Orthorhombic Mg3ZnSi2O8 from first principles

This crystal was derived from Mg3FeSi2O8 (Pmc21) by replacing Fe by Co, then replacing Co by Zn.

Method
Structure relaxed by PBEsol in the program VASP. Also run on that structure: r2SCAN (VASP). Relaxed separately: the machine-learned potential SevenNet-l3i5.

Computing times, on virtual CPUs of a shared server
Method | k-points | One run
PBEsol (VASP) | 6×7×3 | 1.7 min on 12 CPUs
r2SCAN (VASP) | 6×7×3 | 5.7 min on 8 CPUs
SevenNet-l3i5 | n/a | 1.4 s on 1 CPU
One run is the wall time to compute the 28-atom cell from scratch, at fixed geometry with those k-points, plus any analysis of its bands, orbitals and charges, which differs between methods.

Properties
Band gap (eV): PBEsol gives 4.13, r2SCAN gives 4.94
Formation energy (eV/atom): PBEsol gives −2.708
Volume per atom (Å³): PBEsol gives 10.41, SevenNet-l3i5 gives 10.77
Bulk modulus (GPa): SevenNet-l3i5 gives 119
Harmonic-mean electron mass (m_e): PBEsol gives 0.388

In PBEsol the gap is nearly direct; the valence edge is mainly O p; the conduction edge is mainly O s and Zn s.

Stability
At 0 K, SevenNet-l3i5 finds no imaginary vibration in a supercell of 56 atoms.

Structure
Orthorhombic, Pmc21 (No. 26), with a = 5.998 Å, b = 4.772 Å, c = 10.185 Å
O 4c (0.279, 0.528, 0.3378), 4c (0.216, 0.026, 0.1640), 2b (1/2, 0.016, 0.4109), 2a (0, 0.520, 0.0918), 2b (1/2, 0.477, 0.0537), 2a (0, 0.029, 0.9462)
Mg 2a (0, 0.742, 0.2768), 4c (0.250, 0.249, 0.4992)
Si 2b (1/2, 0.675, 0.4054), 2a (0, 0.180, 0.0937)
Zn 2b (1/2, 0.236, 0.2196)

Mg has 6 O at 2.04 to 2.20 Å; Zn has 6 O at 2.04 to 2.27 Å; Si has 4 O at 1.62 to 1.67 Å.